Relaxed structures: GaAlP2

One point defect at a time was put into GaAlP2: P vacancy (site 2 of 4); Ga vacancy (site 2 of 2). The perfect cell has 32 atoms. Its lattice was held, and the atoms relaxed.

GaAlP2 (P1), relaxed in PBEsol (VASP):
32
Lattice="5.2317 -1.9291 6.5753 6.3961 5.7872 -0.0014 -1.1644 7.7163 6.5767" pbc="T T T"
P 0.577 1.929 1.237
Al 2.908 1.929 1.645
P 3.494 3.858 2.879
Ga 5.816 3.859 3.292
Ga 5.816 7.717 3.292
P 6.399 1.929 4.519
P 6.399 5.787 4.519
P 6.399 9.645 4.519
Ga 2.324 3.858 4.926
Ga 8.72 5.787 4.925
Ga 2.324 7.716 4.926
P 2.901 1.928 6.158
P 9.297 3.857 6.157
P 2.901 5.787 6.158
P 2.901 9.645 6.158
Al 5.229 1.929 6.575
Al 11.625 3.859 6.574
Al 5.229 5.788 6.575
Al 5.229 9.646 6.575
P 5.809 3.858 7.812
P 5.809 7.717 7.812
P 5.809 11.575 7.812
Al 8.139 3.858 8.22
Al 1.743 5.787 8.222
Al 8.139 7.717 8.22
P 8.726 5.787 9.454
P 2.33 7.716 9.456
P 8.726 9.645 9.454
Ga 4.652 3.859 9.869
Ga 4.652 7.717 9.869
P 5.235 5.787 11.095
Ga 7.556 9.645 11.501

A neutral P vacancy (site 2 of 4) in GaAlP2 (P1), 32-atom cell, spin-polarized, relaxed in PBEsol (VASP):
31
Lattice="5.2317 -1.9291 6.5753 6.3961 5.7872 -0.0014 -1.1644 7.7163 6.5767" pbc="T T T"
P 0.661 1.928 1.188
Al 3.029 1.958 1.46
P 3.498 3.835 2.851
Ga 5.842 7.731 3.244
Ga 5.834 3.841 3.291
P 6.448 1.901 4.533
P 6.389 5.794 4.496
P 6.313 9.643 4.539
Ga 2.275 3.833 4.917
Ga 8.714 5.821 4.871
Ga 2.478 7.832 5.102
P 2.894 1.929 6.164
P 9.308 3.917 6.171
P 2.891 5.747 6.173
Al 4.917 9.596 6.5
Al 5.236 1.93 6.558
Al 5.225 5.77 6.578
P 5.828 3.85 7.819
P 5.751 7.746 7.775
P 5.723 11.499 7.753
Al 8.157 3.893 8.249
Al 1.689 5.726 8.227
Al 8.108 7.755 8.228
P 2.333 7.731 9.368
P 8.725 5.836 9.491
P 8.714 9.635 9.554
Ga 4.674 3.884 9.881
Ga 4.659 7.692 9.872
P 5.339 5.812 11.129
Ga 7.618 9.556 11.708
Al 4.081 5.784 13.137

A neutral Ga vacancy (site 2 of 2) in GaAlP2 (P1), 32-atom cell, spin-polarized, relaxed in PBEsol (VASP):
31
Lattice="5.2317 -1.9291 6.5753 6.3961 5.7872 -0.0014 -1.1644 7.7163 6.5767" pbc="T T T"
P 0.598 1.914 1.228
Al 2.953 1.894 1.667
P 3.501 3.857 2.881
Ga 5.83 3.822 3.308
Ga 5.822 7.714 3.285
P 6.368 1.818 4.412
P 6.399 9.646 4.545
P 6.404 5.796 4.551
Ga 2.331 3.855 4.935
Ga 8.754 5.784 4.903
Ga 2.266 7.735 4.904
P 9.294 3.848 6.145
P 2.892 1.92 6.174
P 2.891 5.8 6.151
P 2.908 9.646 6.153
Al 5.251 1.901 6.516
Al 5.223 5.847 6.64
Al 5.237 9.601 6.636
P 5.805 3.848 7.791
P 5.821 11.597 7.807
P 5.711 7.726 7.997
Al 8.139 3.857 8.216
Al 1.774 5.813 8.249
Al 8.066 7.716 8.231
P 8.727 5.79 9.451
P 2.444 7.71 9.49
P 8.731 9.637 9.451
Ga 4.659 3.896 9.882
P 5.195 5.922 10.967
Ga 7.511 9.628 11.479
Al 4.092 5.793 13.073
